Relaxed structures: BaLaCuS3

In BaLaCuS3, one Cu atom in 8 was replaced by Zn, Cd or Pb. All runs used one cell of 48 atoms, in which the atoms and the lattice relaxed.

BaLaCuS3 (Pnma), relaxed in r2SCAN:
{"group": "Pnma", "cell": {"a": 11.367, "b": 4.243, "c": 11.833}, "sites": [["Ba", "4c", 0.183, 0.75, 0.0086], ["Cu", "4c", 0.2467, 0.25, 0.7918], ["La", "4c", 0.011, 0.75, 0.6813], ["S", "4c", 0.0517, 0.25, 0.8497], ["S", "4c", 0.1125, 0.75, 0.4402], ["S", "4c", 0.2252, 0.25, 0.2055]]}

BaLaCuS3 (Pnma), relaxed in PBEsol:
{"group": "Pnma", "cell": {"a": 11.177, "b": 4.177, "c": 11.674}, "sites": [["Ba", "4c", 0.1829, 0.75, 0.0084], ["Cu", "4c", 0.2475, 0.25, 0.7918], ["La", "4c", 0.012, 0.75, 0.681], ["S", "4c", 0.0513, 0.25, 0.8501], ["S", "4c", 0.1127, 0.75, 0.4414], ["S", "4c", 0.2239, 0.25, 0.2045]]}

BaLaCuS3 (Pnma), relaxed in HSE06:
{"group": "Pnma", "cell": {"a": 11.349, "b": 4.253, "c": 11.801}, "sites": [["Ba", "4c", 0.183, 0.25, 0.0069], ["Cu", "4c", 0.2472, 0.75, 0.7909], ["La", "4c", 0.0103, 0.25, 0.6813], ["S", "4c", 0.0499, 0.75, 0.8492], ["S", "4c", 0.111, 0.25, 0.4409], ["S", "4c", 0.2257, 0.75, 0.2034]]}

Zn substituting for Cu in BaLaCuS3 (Pnma), 1 in 8, relaxed in r2SCAN:
48
Lattice="0 -8.471 0 11.3694 0 -0.0096 -0.0101 4.2355 11.8739" pbc="T T T"
Ba 9.307 -5.328 0.133
Ba 9.307 -1.025 0.133
S 4.402 -5.284 0.693
S 4.402 -1.07 0.693
S 0.596 -5.297 1.785
S 0.596 -1.057 1.785
La 5.805 -7.412 2.144
La 5.802 -3.177 2.186
S 8.81 -3.177 2.424
S 8.803 -7.412 2.462
Cu 2.815 -5.294 2.476
Cu 2.815 -1.059 2.476
Cu 8.492 -5.273 3.445
Cu 8.492 -1.08 3.445
S 3.127 -3.177 3.49
S 3.133 1.059 3.483
La 0.127 -3.177 3.78
La 0.138 1.059 3.794
S 6.276 -5.291 4.153
S 6.276 -1.063 4.153
S 10.082 -5.289 5.228
S 10.082 -1.065 5.228
Ba 3.617 -5.3 5.827
Ba 3.617 -1.053 5.827
Ba 7.752 -3.177 6.013
Ba 7.746 1.059 5.953
S 1.313 -3.177 6.627
S 1.301 1.059 6.64
S 5.088 -3.177 7.722
S 5.102 1.059 7.737
La 11.266 -5.268 8.045
La 11.266 -1.085 8.045
S 8.236 -5.304 8.364
Cu 2.873 -3.177 8.422
S 8.236 -1.05 8.364
Cu 2.88 1.059 8.423
Cu 8.553 -3.177 9.405
S 2.533 -1.057 9.435
Zn 8.506 1.059 9.38
S 2.533 3.175 9.435
La 5.482 -1.081 9.729
La 5.482 3.199 9.729
S 10.766 -3.177 10.073
S 10.735 1.059 10.08
S 6.96 -3.177 11.15
S 6.969 1.059 11.151
Ba 2.057 -3.177 11.785
Ba 2.067 1.059 11.793

Zn substituting for Cu in BaLaCuS3 (Pnma), 1 in 8, relaxed in PBEsol:
48
Lattice="0 -8.343 0 11.1768 0 -0.008 -0.0084 4.1715 11.7127" pbc="T T T"
Ba 9.149 -5.245 0.125
Ba 9.149 -1.012 0.125
S 4.324 -5.204 0.674
S 4.324 -1.053 0.674
S 0.582 -5.216 1.757
S 0.582 -1.041 1.757
La 5.718 -7.3 2.112
La 5.714 -3.129 2.153
S 8.67 -7.3 2.417
Cu 2.777 -5.214 2.444
S 8.675 -3.129 2.382
Cu 2.777 -1.044 2.444
Cu 8.36 -5.197 3.399
Cu 8.36 -1.061 3.399
S 3.093 1.043 3.449
S 3.087 -3.129 3.457
La 0.134 -3.129 3.732
La 0.144 1.043 3.743
S 6.166 -5.214 4.1
S 6.166 -1.043 4.1
S 9.909 -5.21 5.171
S 9.909 -1.048 5.171
Ba 3.558 -5.22 5.752
Ba 3.558 -1.037 5.752
Ba 7.616 -3.129 5.921
Ba 7.616 1.043 5.874
S 1.292 -3.129 6.523
S 1.281 1.043 6.538
S 5.006 -3.129 7.613
S 5.024 1.043 7.629
La 11.067 -5.189 7.937
La 11.067 -1.068 7.937
S 8.081 -5.208 8.238
S 8.081 -1.049 8.238
Cu 2.814 -3.129 8.307
Cu 2.824 1.043 8.309
Cu 8.4 -3.129 9.274
S 2.478 -1.041 9.318
Zn 8.355 1.043 9.25
S 2.478 3.127 9.318
La 5.384 -1.066 9.6
La 5.384 3.151 9.6
S 10.592 -3.129 9.945
S 10.569 1.043 9.948
S 6.844 -3.129 11.017
S 6.842 1.043 11.023
Ba 2.025 -3.129 11.629
Ba 2.034 1.043 11.636

Zn substituting for Cu in BaLaCuS3 (Pnma), 1 in 8, relaxed in HSE06:
48
Lattice="0 -8.4869 0 11.3462 0 -0.0057 -0.0059 4.2435 11.8463" pbc="T T T"
Ba 9.288 -5.341 0.12
Ba 9.288 -1.024 0.12
S 4.409 -5.292 0.684
S 4.409 -1.073 0.684
S 0.573 -5.307 1.791
S 0.573 -1.058 1.791
La 5.783 -7.426 2.141
La 5.78 -3.183 2.184
S 8.782 -7.426 2.438
S 8.789 -3.183 2.396
Cu 2.815 -5.304 2.483
Cu 2.815 -1.061 2.483
Cu 8.483 -5.282 3.432
Cu 8.483 -1.083 3.432
S 3.116 -3.183 3.505
S 3.123 1.061 3.498
La 0.123 -3.183 3.777
La 0.134 1.061 3.791
S 6.242 -5.301 4.135
S 6.242 -1.065 4.135
S 10.078 -5.298 5.228
S 10.078 -1.067 5.228
Ba 3.612 -5.31 5.835
Ba 3.612 -1.055 5.835
Ba 7.733 1.061 5.914
Ba 7.738 -3.183 5.978
S 1.302 -3.183 6.604
S 1.291 1.061 6.616
S 5.1 -3.183 7.712
S 5.115 1.061 7.724
La 11.257 -5.279 8.03
La 11.257 -1.086 8.03
S 8.226 -5.325 8.318
S 8.226 -1.04 8.318
Cu 2.863 -3.183 8.414
Cu 2.872 1.061 8.416
Cu 8.53 -3.183 9.379
S 2.532 -1.059 9.445
Zn 8.49 1.061 9.352
S 2.532 3.181 9.445
La 5.484 -1.082 9.702
La 5.484 3.204 9.702
S 10.764 -3.183 10.045
S 10.726 1.061 10.053
S 6.935 -3.183 11.136
S 6.953 1.061 11.128
Ba 2.058 -3.183 11.779
Ba 2.068 1.061 11.789

Cd substituting for Cu in BaLaCuS3 (Pnma), 1 in 8, relaxed in r2SCAN:
48
Lattice="0 -8.5128 0 11.3857 0 -0.0089 -0.0093 4.2564 11.9042" pbc="T T T"
Ba 9.331 -5.355 0.154
Ba 9.331 -1.029 0.154
S 4.393 -5.325 0.711
S 4.393 -1.059 0.711
S 0.6 -5.323 1.8
S 0.6 -1.061 1.8
La 5.807 -7.449 2.14
La 5.788 -3.192 2.194
S 8.819 -3.192 2.441
S 8.818 -7.449 2.473
Cu 2.815 -5.33 2.498
Cu 2.815 -1.055 2.498
Cu 8.511 -5.302 3.448
Cu 8.511 -1.083 3.448
S 3.124 -3.192 3.507
S 3.138 1.064 3.512
La 0.127 -3.192 3.79
La 0.15 1.064 3.807
S 6.281 -5.324 4.145
S 6.281 -1.06 4.145
S 10.113 -5.32 5.229
S 10.113 -1.065 5.229
Ba 3.626 -5.327 5.853
Ba 3.626 -1.057 5.853
Ba 7.759 1.064 5.912
Ba 7.754 -3.192 5.962
S 1.313 -3.192 6.655
S 1.309 1.064 6.676
S 5.087 -3.192 7.743
S 5.134 1.064 7.774
La 11.294 -5.289 8.075
La 11.294 -1.095 8.075
S 8.227 -5.194 8.301
S 8.227 -1.19 8.301
Cu 2.878 -3.192 8.447
Cu 2.902 1.064 8.449
Cd 8.478 1.064 9.319
Cu 8.571 -3.192 9.436
S 2.549 -1.064 9.461
S 2.549 3.192 9.461
La 5.478 -1.104 9.762
La 5.478 3.233 9.762
S 10.786 -3.192 10.118
S 10.851 1.064 10.142
S 6.971 -3.192 11.192
S 6.885 1.064 11.261
Ba 2.055 -3.192 11.82
Ba 2.1 1.064 11.844

Cd substituting for Cu in BaLaCuS3 (Pnma), 1 in 8, relaxed in PBEsol:
48
Lattice="0 -8.3817 0 11.1858 0 -0.0064 -0.0066 4.1908 11.7448" pbc="T T T"
Ba 9.167 -5.27 0.148
Ba 9.167 -1.016 0.148
S 4.317 -5.243 0.692
S 4.317 -1.044 0.692
S 0.587 -5.24 1.77
S 0.587 -1.047 1.77
La 5.715 -7.334 2.111
La 5.696 -3.143 2.168
S 8.676 -7.334 2.429
S 8.676 -3.143 2.401
Cu 2.777 -5.247 2.466
Cu 2.777 -1.039 2.466
Cu 8.372 -5.224 3.405
Cu 8.372 -1.062 3.405
S 3.081 -3.143 3.474
S 3.097 1.048 3.478
La 0.134 -3.143 3.742
La 0.152 1.048 3.753
S 6.167 -5.246 4.096
S 6.167 -1.041 4.096
S 9.932 -5.238 5.174
S 9.932 -1.048 5.174
Ba 3.565 -5.244 5.782
Ba 3.565 -1.042 5.782
Ba 7.623 1.048 5.839
Ba 7.618 -3.143 5.874
S 1.291 -3.143 6.553
S 1.285 1.048 6.573
S 5.006 -3.143 7.635
S 5.049 1.048 7.667
La 11.085 -5.208 7.968
La 11.085 -1.078 7.968
S 8.065 -5.109 8.174
S 8.065 -1.177 8.174
Cu 2.819 -3.143 8.334
Cu 2.841 1.048 8.335
Cd 8.327 1.048 9.201
Cu 8.413 -3.143 9.312
S 2.491 -1.047 9.344
S 2.491 3.143 9.344
La 5.382 -1.086 9.632
La 5.382 3.181 9.632
S 10.603 -3.143 9.988
S 10.679 1.048 10.01
S 6.854 -3.143 11.056
S 6.759 1.048 11.131
Ba 2.024 -3.143 11.665
Ba 2.07 1.048 11.689

Cd substituting for Cu in BaLaCuS3 (Pnma), 1 in 8, relaxed in HSE06:
48
Lattice="0 -8.5222 0 11.3622 0 -0.0064 -0.0067 4.2611 11.8744" pbc="T T T"
Ba 9.314 -5.367 0.141
Ba 9.314 -1.025 0.141
S 4.401 -5.329 0.699
S 4.401 -1.063 0.699
S 0.576 -5.33 1.805
S 0.576 -1.061 1.805
La 5.784 -7.457 2.136
La 5.769 -3.196 2.191
S 8.794 -7.457 2.45
S 8.799 -3.196 2.41
Cu 2.815 -5.335 2.501
Cu 2.815 -1.056 2.501
Cu 8.501 -5.304 3.436
Cu 8.501 -1.088 3.436
S 3.114 -3.196 3.517
S 3.128 1.065 3.523
La 0.123 -3.196 3.787
La 0.147 1.065 3.806
S 6.247 -5.329 4.127
S 6.247 -1.063 4.127
S 10.108 -5.325 5.228
S 10.108 -1.067 5.228
Ba 3.618 -5.333 5.858
Ba 7.741 -3.196 5.937
Ba 3.618 -1.059 5.858
Ba 7.746 1.065 5.875
S 1.302 -3.196 6.627
S 1.299 1.065 6.647
S 5.096 -3.196 7.729
S 5.144 1.065 7.758
La 11.281 -5.295 8.057
La 11.281 -1.097 8.057
S 8.216 -5.222 8.256
S 8.216 -1.17 8.256
Cu 2.866 -3.196 8.437
Cu 2.892 1.065 8.44
Cd 8.463 1.065 9.302
Cu 8.547 -3.196 9.404
S 2.545 -1.065 9.468
S 2.545 3.195 9.468
La 5.478 -1.104 9.731
La 5.478 3.235 9.731
S 10.781 -3.196 10.086
S 10.835 1.065 10.11
S 6.944 -3.196 11.172
S 6.868 1.065 11.231
Ba 2.055 -3.196 11.81
Ba 2.096 1.065 11.834

Pb substituting for Cu in BaLaCuS3 (Pnma), 1 in 8, relaxed in r2SCAN:
48
Lattice="0 -8.6099 0 11.3813 0 -0.034 -0.0357 4.305 11.9492" pbc="T T T"
Ba 9.319 -5.413 0.147
Ba 9.319 -1.044 0.147
S 4.36 -5.427 0.741
S 4.36 -1.031 0.741
S 0.59 -5.384 1.805
S 0.59 -1.074 1.805
La 5.781 -7.534 2.14
La 5.735 -3.229 2.211
S 8.799 -3.229 2.432
S 8.805 -7.534 2.452
Cu 2.791 -5.415 2.517
Cu 2.791 -1.043 2.517
Cu 8.502 -5.365 3.432
Cu 8.502 -1.092 3.432
S 3.09 -3.229 3.522
S 3.121 1.076 3.555
La 0.113 -3.229 3.789
La 0.148 1.076 3.812
S 6.265 -5.403 4.128
S 6.265 -1.054 4.128
S 10.13 -5.384 5.183
S 10.13 -1.073 5.183
Ba 3.618 -5.388 5.884
Ba 7.751 -3.229 5.888
Ba 3.618 -1.069 5.884
Ba 7.784 1.076 5.864
S 1.291 -3.229 6.69
S 1.307 1.076 6.723
S 5.066 -3.229 7.772
S 5.167 1.076 7.832
La 11.279 -5.343 8.071
La 11.279 -1.114 8.071
S 8.27 -5.064 8.213
S 8.27 -1.394 8.213
Cu 2.865 -3.229 8.467
Cu 2.914 1.076 8.471
Pb 8.395 1.076 9.254
Cu 8.548 -3.229 9.505
S 2.55 -1.076 9.487
S 2.55 3.228 9.487
La 5.439 -1.141 9.808
La 5.439 3.293 9.808
S 10.778 -3.229 10.162
S 10.908 1.076 10.162
S 6.932 -3.229 11.23
S 6.645 1.076 11.436
Ba 2.02 -3.229 11.861
Ba 2.112 1.076 11.904

Pb substituting for Cu in BaLaCuS3 (Pnma), 1 in 8, relaxed in PBEsol:
48
Lattice="0 -8.4672 0 11.1841 0 -0.0395 -0.0413 4.2336 11.8005" pbc="T T T"
Ba 9.16 -5.323 0.137
Ba 9.16 -1.027 0.137
S 4.286 -5.326 0.714
S 4.286 -1.025 0.714
S 0.578 -5.291 1.776
S 0.578 -1.06 1.776
La 5.695 -7.409 2.101
La 5.636 -3.175 2.205
S 8.668 -7.409 2.404
S 8.652 -3.175 2.392
Cu 2.757 -5.314 2.491
Cu 2.757 -1.037 2.491
Cu 8.363 -5.284 3.381
Cu 8.363 -1.066 3.381
S 3.044 -3.175 3.498
S 3.084 1.058 3.511
La 0.118 -3.175 3.746
La 0.158 1.058 3.761
S 6.152 -5.326 4.081
S 6.152 -1.025 4.081
S 9.95 -5.298 5.128
S 9.95 -1.053 5.128
Ba 3.559 -5.302 5.816
Ba 7.613 -3.175 5.786
Ba 3.559 -1.049 5.816
Ba 7.646 1.058 5.789
S 1.279 -3.175 6.587
S 1.281 1.058 6.623
S 4.987 -3.175 7.67
S 5.071 1.058 7.731
La 11.076 -5.246 7.961
La 11.076 -1.104 7.961
S 8.119 -4.988 8.071
S 8.119 -1.363 8.071
Cu 2.806 -3.175 8.37
Cu 2.843 1.058 8.374
Pb 8.165 1.058 9.164
Cu 8.396 -3.175 9.37
S 2.48 -1.058 9.38
S 2.48 3.174 9.38
La 5.325 -1.125 9.689
La 5.325 3.242 9.689
S 10.594 -3.175 10.029
S 10.697 1.058 10.002
S 6.819 -3.175 11.089
S 6.526 1.058 11.331
Ba 1.984 -3.175 11.724
Ba 2.057 1.058 11.753
